Relaxed structures: Y2FeO4

Hydrostatic pressure was applied to Y2FeO4. The atoms and the lattice relaxed at each pressure.

Y2FeO4 (I4/mmm), spin-polarized, unstable to distortion according to a learned potential, relaxed in r2SCAN (VASP):
{"group": "I4/mmm", "cell": {"a": 3.732, "c": 12.15}, "sites": [["Fe", "2a", 0, 0, 0], ["O", "4c", 0, 0.5, 0], ["O", "4e", 0, 0, 0.1844], ["Y", "4e", 0, 0, 0.3611]]}

Y2FeO4 (I4/mmm), at 2 GPa, spin-polarized, relaxed in r2SCAN (VASP):
{"group": "I4/mmm", "cell": {"a": 3.717, "c": 12.107}, "sites": [["Fe", "2a", 0, 0, 0], ["O", "4c", 0, 0.5, 0], ["O", "4e", 0, 0, 0.1842], ["Y", "4e", 0, 0, 0.3612]]}

Y2FeO4 (I4/mmm), at 2 GPa, spin-polarized, relaxed in PBEsol (VASP) (doubtful):
{"group": "I4/mmm", "cell": {"a": 3.647, "c": 12.05}, "sites": [["Fe", "2a", 0, 0, 0], ["O", "4c", 0, 0.5, 0], ["O", "4e", 0, 0, 0.1826], ["Y", "4e", 0, 0, 0.3614]]}

Y2FeO4 (I4/mmm), at 4 GPa, spin-polarized, relaxed in r2SCAN (VASP):
{"group": "I4/mmm", "cell": {"a": 3.704, "c": 12.067}, "sites": [["Fe", "2a", 0, 0, 0], ["O", "4c", 0, 0.5, 0], ["O", "4e", 0, 0, 0.184], ["Y", "4e", 0, 0, 0.3613]]}

Y2FeO4 (I4/mmm), at 4 GPa, spin-polarized, relaxed in PBEsol (VASP):
{"group": "I4/mmm", "cell": {"a": 3.634, "c": 12.013}, "sites": [["Fe", "2a", 0, 0, 0], ["O", "4c", 0, 0.5, 0], ["O", "4e", 0, 0, 0.1825], ["Y", "4e", 0, 0, 0.3614]]}

Y2FeO4 (I4/mmm), at 6 GPa, spin-polarized, relaxed in r2SCAN (VASP):
{"group": "I4/mmm", "cell": {"a": 3.664, "c": 12.075}, "sites": [["Fe", "2a", 0, 0, 0], ["O", "4c", 0, 0.5, 0], ["O", "4e", 0, 0, 0.1835], ["Y", "4e", 0, 0, 0.361]]}

Y2FeO4 (I4/mmm), at 6 GPa, spin-polarized, relaxed in PBEsol (VASP):
{"group": "I4/mmm", "cell": {"a": 3.623, "c": 11.977}, "sites": [["Fe", "2a", 0, 0, 0], ["O", "4c", 0, 0.5, 0], ["O", "4e", 0, 0, 0.1823], ["Y", "4e", 0, 0, 0.3614]]}
